Relaxed structures from a DFT study of interstitial H in Si3N4 (P63/m)

They can include metastable forms, forms that only their symmetry keeps from distorting, and reference structures, such as a clean host or a free molecule. Many lattices were held, and may come from another functional.

A supercell with the defect (1 H, 48 N and 36 Si atoms, charge -1), relaxed in r2SCAN:
85
Lattice="3.8027 -6.5864 5.8111 -7.6053 0 5.8111 -3.8027 -6.5864 -5.8111" pbc="T T T"
N -2.783 -8.762 -2.179
N -6.25 -6.399 -2.184
N -2.398 -4.723 -2.217
Si -3.927 -3.891 -2.011
N -1.014 -10.977 -0.707
Si -3.594 -9.255 -0.724
N -5.179 -8.555 -0.729
N -9.032 -6.807 -0.73
N -1.379 -6.813 -0.726
Si -6.308 -5.461 -0.726
Si -1.585 -5.087 -0.725
N -4.959 -4.451 -0.724
H -3.121 -3.432 -0.724
N -1.373 -1.934 -0.721
Si -3.93 -3.884 0.563
N -7.606 -8.804 0.71
N -2.786 -8.756 0.73
N 0.008 -8.787 0.723
Si -6.022 -8.115 0.725
Si -8.984 -7.767 0.716
Si -1.37 -7.749 0.734
N -6.243 -6.405 0.728
Si -2.222 -1.483 0.738
Si -0.213 -10.503 0.782
N -2.399 -4.709 0.762
N -3.813 -2.137 0.804
N -4.781 -4.407 2.118
Si -2.384 -11.987 2.208
Si -5.392 -11.65 2.186
N -3.8 -10.974 2.188
N -0.989 -10.977 2.249
Si -3.591 -9.259 2.184
N -5.18 -8.559 2.176
N -8.991 -6.829 2.16
N -1.402 -6.808 2.191
Si -6.182 -5.413 2.153
Si 1.385 -5.423 2.179
Si -9.179 -5.11 2.16
Si -1.585 -5.097 2.198
N -7.594 -4.402 2.161
N 0.001 -4.392 2.192
Si -7.4 -2.686 2.176
Si 0.203 -2.677 2.18
N -1.372 -1.958 2.181
N -6.249 -11.209 3.63
Si -7.821 -10.493 3.639
N -7.598 -8.783 3.623
N -2.801 -8.752 3.64
N -0.003 -8.735 3.568
Si -6.012 -8.096 3.628
Si 1.584 -8.081 3.631
Si -8.98 -7.748 3.628
Si -1.386 -7.748 3.637
N -6.182 -6.372 3.618
N 1.428 -6.355 3.639
N -2.418 -4.617 3.639
Si -4.012 -3.928 3.585
N -6.594 -2.185 3.63
N -3.811 -2.208 3.642
Si -2.226 -1.526 3.629
Si -5.19 -1.167 3.626
Si -5.436 -11.668 5.085
N -3.863 -10.984 5.082
Si -3.603 -9.273 5.087
N -5.183 -8.55 5.084
N -1.421 -6.789 5.091
Si -6.219 -5.428 5.074
Si 1.394 -5.412 5.097
Si -1.589 -5.067 5.089
N -7.601 -4.39 5.083
N -4.809 -4.425 5.065
N 0.001 -4.385 5.092
Si -7.41 -2.674 5.083
N -6.244 -11.229 6.543
N -2.801 -8.756 6.535
Si -6.015 -8.104 6.54
N -6.193 -6.376 6.537
N -2.422 -4.615 6.542
Si -4.01 -3.927 6.523
N -6.591 -2.188 6.536
Si -1.398 -7.735 6.551
N 1.433 -6.346 6.553
N -5.175 -8.548 7.994
N -1.447 -6.784 8.001
N -4.819 -4.405 7.986

A supercell with the defect (1 H, 120 N and 90 Si atoms, charge -1), relaxed in r2SCAN:
211
Lattice="0 -13.1728 0 -11.408 -6.5864 0 0 0 -14.5277" pbc="T T T"
Si -3.933 -3.884 -13.963
N -10.051 -17.807 -13.792
N -11.402 -15.377 -13.792
N -6.605 -15.333 -13.804
Si -9.814 -14.694 -13.799
Si -5.199 -14.316 -13.792
N -9.995 -12.968 -13.798
N -2.388 -12.94 -13.798
N -6.23 -11.191 -13.799
Si -7.82 -10.504 -13.801
Si -0.214 -10.5 -13.794
N -10.397 -8.771 -13.799
N -7.617 -8.79 -13.802
N -2.787 -8.754 -13.799
Si -6.028 -8.106 -13.799
Si -8.997 -7.749 -13.799
Si -1.372 -7.748 -13.796
N -6.249 -6.397 -13.795
N -2.405 -4.723 -13.761
Si -2.225 -1.492 -13.795
N -3.816 -15.31 -13.724
Si -7.391 -15.85 -12.352
Si -6.182 -5.407 -12.369
N -7.597 -4.392 -12.35
N -4.786 -4.396 -12.405
Si -9.186 -18.245 -12.35
N -8.981 -15.148 -12.345
N -5.24 -13.361 -12.337
Si -10.024 -12.021 -12.344
Si -2.426 -12.007 -12.343
Si -5.401 -11.644 -12.344
N -11.405 -10.986 -12.332
N -8.62 -11.001 -12.344
N -3.808 -10.968 -12.343
N -1.023 -10.99 -12.339
Si -11.206 -9.269 -12.347
Si -3.596 -9.253 -12.348
N -5.181 -8.551 -12.349
N -9.026 -6.798 -12.348
N -1.372 -6.825 -12.327
Si -1.583 -5.107 -12.327
N -1.372 -1.958 -12.348
N -10.026 -17.797 -10.895
N -11.397 -15.383 -10.877
N -6.587 -15.347 -10.895
Si -9.81 -14.698 -10.893
Si -5.182 -14.328 -10.897
N -9.989 -12.972 -10.891
N -2.398 -12.964 -10.895
N -6.23 -11.189 -10.888
Si -7.815 -10.491 -10.894
Si -0.202 -10.508 -10.891
N -10.389 -8.769 -10.894
N -7.605 -8.774 -10.894
N -2.785 -8.764 -10.891
Si -6.013 -8.09 -10.898
Si -1.37 -7.76 -10.883
Si -8.992 -7.742 -10.897
N -6.182 -6.367 -10.904
N -2.422 -4.627 -10.888
Si -4.011 -3.917 -10.939
N -3.801 -2.194 -10.882
Si -2.215 -1.52 -10.897
N -4.812 -4.404 -9.454
Si -9.188 -18.242 -9.443
Si -7.388 -15.85 -9.444
N -8.974 -15.146 -9.44
N -5.215 -13.377 -9.441
Si -10.024 -12.019 -9.442
Si -2.423 -12.019 -9.442
Si -5.396 -11.653 -9.442
N -8.624 -10.994 -9.441
N -3.803 -10.977 -9.439
N -1.014 -11.006 -9.44
Si -11.198 -9.265 -9.443
Si -3.596 -9.26 -9.442
N -5.178 -8.549 -9.443
N -9.016 -6.795 -9.442
N -1.402 -6.799 -9.438
Si -6.209 -5.424 -9.449
Si -1.593 -5.073 -9.44
N -7.6 -4.392 -9.441
N 0.001 -4.396 -9.437
N -1.371 -1.966 -9.442
N -10.027 -17.792 -7.99
N -11.404 -15.374 -7.989
N -6.582 -15.349 -7.99
Si -9.811 -14.696 -7.99
Si -5.181 -14.328 -7.99
N -9.991 -12.971 -7.99
N -2.396 -12.968 -7.99
N -6.231 -11.201 -7.99
Si -7.814 -10.495 -7.99
Si -0.205 -10.505 -7.99
N -10.388 -8.765 -7.99
N -7.603 -8.779 -7.989
N -2.784 -8.764 -7.99
Si -6.012 -8.096 -7.99
Si -8.987 -7.743 -7.99
Si -1.378 -7.748 -7.99
N -6.188 -6.373 -7.99
N -2.428 -4.621 -7.99
Si -4.012 -3.911 -7.989
N -3.8 -2.193 -7.989
Si -2.21 -1.521 -7.99
Si -9.189 -18.242 -6.537
Si -7.388 -15.85 -6.536
N -8.974 -15.146 -6.539
N -5.215 -13.377 -6.538
Si -10.024 -12.019 -6.538
Si -2.423 -12.019 -6.538
Si -5.396 -11.653 -6.537
N -8.624 -10.994 -6.538
N -3.803 -10.977 -6.54
N -1.014 -11.006 -6.539
Si -11.198 -9.265 -6.537
Si -3.596 -9.26 -6.537
N -5.178 -8.549 -6.536
N -9.016 -6.795 -6.537
N -1.402 -6.799 -6.541
Si -6.209 -5.424 -6.53
Si -1.593 -5.073 -6.539
N -7.6 -4.392 -6.538
N -4.812 -4.404 -6.525
N 0.001 -4.396 -6.543
N -1.371 -1.966 -6.537
N -10.026 -17.797 -5.084
N -11.397 -15.383 -5.102
N -6.587 -15.347 -5.084
Si -9.81 -14.698 -5.087
Si -5.182 -14.328 -5.082
N -9.989 -12.972 -5.088
N -2.398 -12.964 -5.085
N -6.23 -11.189 -5.091
Si -7.815 -10.491 -5.085
Si -0.202 -10.508 -5.088
N -10.389 -8.769 -5.085
N -7.605 -8.774 -5.085
N -2.785 -8.764 -5.088
Si -6.013 -8.089 -5.081
Si -1.37 -7.76 -5.096
Si -8.992 -7.742 -5.083
N -6.182 -6.367 -5.075
N -2.422 -4.627 -5.091
N -3.801 -2.194 -5.097
Si -2.215 -1.52 -5.082
Si -4.011 -3.917 -5.04
N -1.372 -6.824 -3.652
Si -1.583 -5.107 -3.652
Si -9.186 -18.245 -3.63
Si -7.391 -15.85 -3.628
N -8.981 -15.148 -3.634
N -5.241 -13.361 -3.642
Si -10.024 -12.021 -3.635
Si -2.426 -12.007 -3.636
Si -5.401 -11.644 -3.636
N -11.405 -10.986 -3.648
N -8.62 -11.002 -3.635
N -3.808 -10.968 -3.637
N -1.023 -10.99 -3.64
Si -11.206 -9.269 -3.632
Si -3.596 -9.253 -3.632
N -5.181 -8.551 -3.63
N -9.026 -6.798 -3.632
Si -6.182 -5.407 -3.61
N -7.597 -4.392 -3.629
N -4.786 -4.396 -3.574
N -1.372 -1.958 -3.631
N -3.816 -15.31 -2.255
N -10.051 -17.807 -2.188
N -11.402 -15.377 -2.187
N -6.605 -15.333 -2.175
Si -9.815 -14.694 -2.18
Si -5.199 -14.316 -2.187
N -9.995 -12.968 -2.181
N -2.388 -12.94 -2.181
N -6.23 -11.191 -2.18
Si -7.82 -10.504 -2.178
Si -0.214 -10.5 -2.185
N -10.397 -8.771 -2.18
N -7.617 -8.79 -2.178
N -2.787 -8.754 -2.18
Si -6.028 -8.106 -2.18
Si -8.997 -7.749 -2.18
Si -1.372 -7.748 -2.183
N -6.249 -6.397 -2.184
N -2.405 -4.723 -2.218
Si -2.225 -1.492 -2.184
Si -3.933 -3.884 -2.016
Si -9.236 -18.251 -0.726
N -7.666 -17.566 -0.726
Si -7.402 -15.856 -0.726
N -8.988 -15.143 -0.726
N -5.229 -13.366 -0.726
Si -10.033 -12.018 -0.726
Si -2.423 -12 -0.726
Si -5.396 -11.647 -0.726
N -8.622 -11.009 -0.726
N -3.807 -10.964 -0.726
N -1.021 -10.984 -0.726
Si -11.215 -9.258 -0.726
Si -3.599 -9.247 -0.726
N -5.187 -8.552 -0.726
N -9.036 -6.802 -0.726
N -1.374 -6.813 -0.726
Si -6.308 -5.457 -0.726
Si -1.592 -5.087 -0.726
N -4.961 -4.445 -0.726
N -0.001 -4.388 -0.726
H -3.121 -3.428 -0.726
N -1.376 -1.931 -0.726

A supercell with the defect (1 H, 48 N and 36 Si atoms, charge -1), relaxed in HSE06:
85
Lattice="3.7991 -6.5802 5.8041 -7.5982 0 5.8041 -3.7991 -6.5802 -5.8041" pbc="T T T"
N -2.779 -8.752 -2.175
N -6.244 -6.394 -2.181
N -2.397 -4.716 -2.215
Si -3.926 -3.887 -2.01
N -1.014 -10.966 -0.705
Si -3.588 -9.246 -0.722
N -5.173 -8.547 -0.728
N -9.022 -6.797 -0.729
N -1.378 -6.803 -0.724
Si -6.303 -5.456 -0.724
Si -1.587 -5.076 -0.724
N -4.954 -4.445 -0.722
H -3.11 -3.428 -0.723
N -1.37 -1.932 -0.719
Si -3.928 -3.879 0.564
N -7.598 -8.794 0.71
N 0.008 -8.778 0.722
N -2.781 -8.746 0.729
Si -6.016 -8.108 0.725
Si -8.973 -7.757 0.715
Si -1.368 -7.738 0.734
N -6.237 -6.4 0.728
Si -2.219 -1.484 0.737
Si -0.214 -10.491 0.782
N -2.398 -4.703 0.763
N -3.809 -2.135 0.803
N -4.778 -4.402 2.115
Si -2.383 -11.976 2.205
Si -5.388 -11.636 2.184
N -3.796 -10.962 2.186
N -0.99 -10.966 2.247
Si -3.585 -9.25 2.182
N -5.173 -8.55 2.174
N -8.983 -6.82 2.158
N -1.4 -6.799 2.19
Si -6.177 -5.408 2.152
Si 1.382 -5.418 2.177
Si -9.17 -5.102 2.157
Si -1.583 -5.089 2.197
N -7.587 -4.396 2.159
N 0.002 -4.387 2.19
Si -7.391 -2.682 2.174
Si 0.206 -2.673 2.179
N -1.369 -1.956 2.179
N -6.245 -11.197 3.626
Si -7.816 -10.481 3.636
N -7.591 -8.773 3.619
N -2.798 -8.742 3.636
N -0.003 -8.727 3.565
Si -6.005 -8.089 3.625
Si 1.582 -8.075 3.627
Si -8.97 -7.737 3.625
Si -1.383 -7.739 3.633
N -6.176 -6.366 3.614
N 1.427 -6.35 3.635
N -2.417 -4.611 3.636
Si -4.011 -3.922 3.581
N -6.586 -2.181 3.627
N -3.807 -2.205 3.638
Si -2.224 -1.525 3.625
Si -5.183 -1.163 3.622
Si -5.431 -11.654 5.079
N -3.859 -10.972 5.077
Si -3.598 -9.264 5.081
N -5.177 -8.541 5.078
N -1.418 -6.781 5.086
Si -6.216 -5.423 5.068
Si 1.391 -5.407 5.092
Si -1.588 -5.06 5.084
N -7.595 -4.384 5.077
N -4.807 -4.42 5.06
N 0.001 -4.38 5.086
Si -7.4 -2.671 5.078
N -6.239 -11.216 6.535
N -2.798 -8.745 6.528
Si -6.009 -8.097 6.533
Si -1.394 -7.726 6.543
N -6.187 -6.369 6.529
N 1.432 -6.34 6.546
N -2.421 -4.609 6.534
Si -4.009 -3.921 6.515
N -6.583 -2.184 6.529
N -5.169 -8.54 7.985
N -1.444 -6.775 7.992
N -4.816 -4.401 7.977

A supercell with the defect (1 H, 48 N and 36 Si atoms, charge -1), relaxed in PBEsol:
85
Lattice="3.8129 -6.6042 5.8211 -7.6259 0 5.8211 -3.8129 -6.6042 -5.8211" pbc="T T T"
N -2.779 -8.782 -2.182
N -6.272 -6.426 -2.187
N -2.413 -4.728 -2.224
Si -3.95 -3.901 -2.018
N -1.028 -11.006 -0.707
Si -3.59 -9.281 -0.724
N -5.185 -8.585 -0.73
N -9.051 -6.813 -0.731
N -1.379 -6.816 -0.726
Si -6.335 -5.485 -0.726
Si -1.599 -5.082 -0.726
N -4.983 -4.462 -0.724
H -3.12 -3.428 -0.724
N -1.371 -1.948 -0.721
Si -3.953 -3.893 0.569
N -7.625 -8.828 0.711
N -2.781 -8.775 0.732
N 0.008 -8.81 0.722
Si -6.034 -8.148 0.727
Si -8.999 -7.778 0.716
Si -1.365 -7.757 0.736
N -6.264 -6.432 0.731
Si -2.224 -1.498 0.74
Si -0.226 -10.528 0.784
N -2.414 -4.714 0.768
N -3.823 -2.144 0.813
N -4.804 -4.419 2.119
Si -2.397 -12.027 2.212
Si -5.411 -11.669 2.191
N -3.809 -11.003 2.192
Si -3.587 -9.286 2.188
N -5.186 -8.59 2.18
N -9.011 -6.837 2.163
N -1.4 -6.816 2.197
Si -6.204 -5.435 2.158
Si 1.381 -5.446 2.183
Si -9.206 -5.113 2.16
Si -1.591 -5.099 2.207
N -7.614 -4.413 2.164
N 0.002 -4.403 2.198
Si -7.407 -2.694 2.18
Si 0.217 -2.685 2.185
N -1.367 -1.97 2.186
N -1.002 -11.005 2.256
N -6.275 -11.229 3.636
Si -7.856 -10.516 3.646
N -7.619 -8.804 3.629
N -2.799 -8.771 3.647
N -0.002 -8.761 3.569
Si -6.023 -8.128 3.635
Si 1.592 -8.114 3.637
Si -8.996 -7.756 3.636
Si -1.381 -7.76 3.645
N -6.202 -6.398 3.624
N 1.43 -6.382 3.646
N -2.432 -4.619 3.648
Si -4.036 -3.936 3.593
N -6.6 -2.188 3.637
Si -2.228 -1.541 3.636
Si -5.195 -1.159 3.632
N -3.821 -2.214 3.651
Si -5.457 -11.687 5.093
N -3.876 -11.012 5.091
Si -3.601 -9.3 5.096
N -5.19 -8.58 5.093
N -1.418 -6.797 5.101
Si -6.246 -5.451 5.083
Si 1.39 -5.435 5.107
Si -1.596 -5.068 5.1
N -7.623 -4.4 5.092
N -4.834 -4.439 5.074
N 0.002 -4.395 5.102
Si -7.418 -2.682 5.092
N -2.799 -8.775 6.547
N -6.214 -6.402 6.548
Si -4.034 -3.935 6.534
N -6.598 -2.19 6.547
N -6.269 -11.249 6.554
Si -6.026 -8.137 6.552
Si -1.394 -7.746 6.563
N 1.435 -6.372 6.566
N -2.435 -4.618 6.554
N -5.181 -8.579 8.008
N -1.449 -6.79 8.015
N -4.844 -4.418 8
